Relaxed structures: CsBrF4

One point defect at a time was put into CsBrF4: F vacancy (site 1 of 3); Br vacancy (site 1 of 2); Cs vacancy. The perfect cell has 24 atoms. Its lattice was held, and the atoms relaxed.

CsBrF4 (Immm), relaxed in PBEsol (Quantum ESPRESSO):
{"group": "Immm", "cell": {"a": 5.598, "b": 6.934, "c": 12.191}, "sites": [["Br", "2b", 0, 0.5, 0.5], ["Br", "2d", 0, 0.5, 0], ["Cs", "4i", 0, 0, 0.2834], ["F", "4h", 0, 0.2234, 0.5], ["F", "4j", 0, 0.5, 0.3418], ["F", "8l", 0, 0.3076, 0.1136]]}

A neutral F vacancy (site 1 of 3) in CsBrF4 (Immm), 24-atom cell, spin-polarized, relaxed in PBEsol (Quantum ESPRESSO):
23
Lattice="-2.7992 3.4669 -6.0956 2.7992 -3.4669 -6.0956 -5.5984 -6.9337 0" pbc="T T T"
Cs -2.821 -3.443 -9.452
Cs -5.584 -6.901 -8.685
F 0.001 -3.554 -8.023
F -5.609 -3.292 -8.025
F -2.719 -8.275 -7.489
F -2.73 -5.613 -7.471
F -2.888 -1.316 -7.479
F -2.853 1.348 -7.481
Br -2.738 -6.945 -6.096
F -5.58 -5.555 -6.096
F 0 -5.488 -6.096
Br 0.005 -3.559 -6.096
Br -5.613 -3.332 -6.096
F 0.005 -1.649 -6.096
Br -2.857 0.031 -6.096
F -2.719 -8.275 -4.703
F -2.73 -5.613 -4.72
F -2.888 -1.316 -4.712
F -2.853 1.348 -4.71
F 0.001 -3.554 -4.168
F -5.609 -3.292 -4.166
Cs -5.584 -6.901 -3.506
Cs -2.821 -3.443 -2.739

A neutral Br vacancy (site 1 of 2) in CsBrF4 (Immm), 24-atom cell, spin-polarized, relaxed in PBEsol (Quantum ESPRESSO):
{"group": "C2/m", "cell": {"a": 8.912, "b": 12.191, "c": 8.912, "beta": 102.16}, "sites": [["Br", "2a", 0, 0, 0], ["Br", "2b", 0, 0.5, 0], ["Br", "2d", 0, 0.5, 0.5], ["Cs", "8j", 0.2377, 0.2134, 0.7307], ["F", "4g", 0, 0.1563, 0], ["F", "4h", 0, 0.345, 0.5], ["F", "4i", 0.1281, 0.5, 0.354], ["F", "4i", 0.1469, 0, 0.8736], ["F", "8j", 0.0686, 0.1407, 0.4285], ["F", "8j", 0.0947, 0.3884, 0.903]]}

A neutral Cs vacancy in CsBrF4 (Immm), 24-atom cell, spin-polarized, relaxed in PBEsol (Quantum ESPRESSO):
23
Lattice="-2.7992 3.4669 -6.0956 2.7992 -3.4669 -6.0956 -5.5984 -6.9337 0" pbc="T T T"
Cs -2.799 -3.467 -9.571
Cs 0 0 -8.763
F -5.396 -3.516 -7.983
F -0.203 -3.418 -7.983
F -2.895 -5.57 -7.45
F -2.704 -1.364 -7.45
F -2.971 -8.204 -7.401
F -2.628 1.27 -7.401
F -0.017 -5.441 -6.232
F -5.582 -1.493 -6.232
Br -2.798 -6.892 -6.068
Br -0.07 -3.521 -6.098
Br -5.528 -3.413 -6.098
Br -2.8 -0.042 -6.068
F -5.517 -5.292 -5.991
F -0.082 -1.642 -5.991
F -2.651 -8.227 -4.731
F -2.583 -5.532 -4.738
F -3.015 -1.401 -4.738
F -2.947 1.293 -4.731
F 0.05 -3.676 -4.19
F -5.648 -3.258 -4.19
Cs -2.799 -3.467 -2.74
